Relaxed structures: PdNi3Si4

The amount of Pt in PdNi3Si4 was varied, by putting it in place of one Ni atom (site 1 of 3) in cells of 32 and 16 atoms. In each cell the atoms and the lattice relaxed.

PdNi3Si4 (Pm), relaxed in PBE (VASP):
{"group": "Pm", "cell": {"a": 5.311, "b": 3.371, "c": 5.789, "beta": 90.27}, "sites": [["Ni", "1a", 0.0115, 0, 0.8104], ["Ni", "1a", 0.5045, 0, 0.6955], ["Ni", "1b", 0.9946, 0.5, 0.1856], ["Pd", "1b", 0.4944, 0.5, 0.3133], ["Si", "1a", 0.1637, 0, 0.4281], ["Si", "1a", 0.6912, 0, 0.0656], ["Si", "1b", 0.3138, 0.5, 0.9097], ["Si", "1b", 0.8264, 0.5, 0.5917]]}

Pt substituting for Ni (site 1 of 3) in PdNi3Si4 (Pm), 8.33% Pt, relaxed in PBE (VASP):
32
Lattice="-5.3012 0 -5.7906 5.3341 0 -5.8212 5.3177 -6.8227 -0.0153" pbc="T T T"
Pd 2.661 -5.118 -9.792
Pd 2.657 -1.74 -9.834
Si 0.847 0 -9.186
Si 0.907 -3.406 -9.127
Si 4.416 -5.113 -8.168
Si -0.901 -1.71 -8.153
Si 4.46 -1.726 -8.237
Ni 2.708 -3.434 -7.583
Ni -2.616 0 -7.569
Pt 2.692 0 -7.558
Ni 0.071 -3.425 -6.913
Ni 5.389 -3.398 -6.928
Ni 0.05 0 -6.902
Si 1.681 -5.126 -6.349
Si 6.972 -5.034 -6.311
Si 1.655 -1.789 -6.296
Si -1.634 -3.427 -5.426
Si 3.684 -3.396 -5.441
Si -1.632 0 -5.41
Si 3.776 0 -5.322
Ni -0.011 -5.087 -4.728
Ni 5.293 -5.105 -4.737
Ni -0.024 -1.718 -4.722
Ni 5.306 -1.736 -4.743
Pd 2.641 -5.083 -4.028
Pd 2.644 -1.705 -3.986
Si 0.89 -3.417 -3.321
Si 0.885 0 -3.343
Si 4.443 -5.096 -2.431
Ni 2.691 -3.388 -1.777
Ni 0.075 0 -1.105
Si 1.664 -1.697 -0.543

Pt substituting for Ni (site 1 of 3) in PdNi3Si4 (Pm), 16.7% Pt, relaxed in PBE (VASP):
16
Lattice="-5.3643 3.4005 0.0189 5.3643 3.4005 -0.0189 0.0204 -3.4005 -5.8637" pbc="T T T"
Si -1.65 0 -5.487
Si 3.813 0 -5.404
Ni -0.015 -1.661 -4.764
Ni -0.015 1.661 -4.764
Pd 2.671 1.669 -4.065
Pd -2.693 1.732 -4.046
Si 0.861 3.4 -3.416
Si 0.905 0 -3.339
Si 4.477 1.68 -2.456
Si -0.887 1.721 -2.437
Ni -2.647 3.4 -1.779
Pt 2.695 3.4 -1.774
Ni 0.056 0 -1.119
Ni 0.032 3.4 -1.117
Si 1.644 1.629 -0.491
Si 1.644 5.172 -0.491
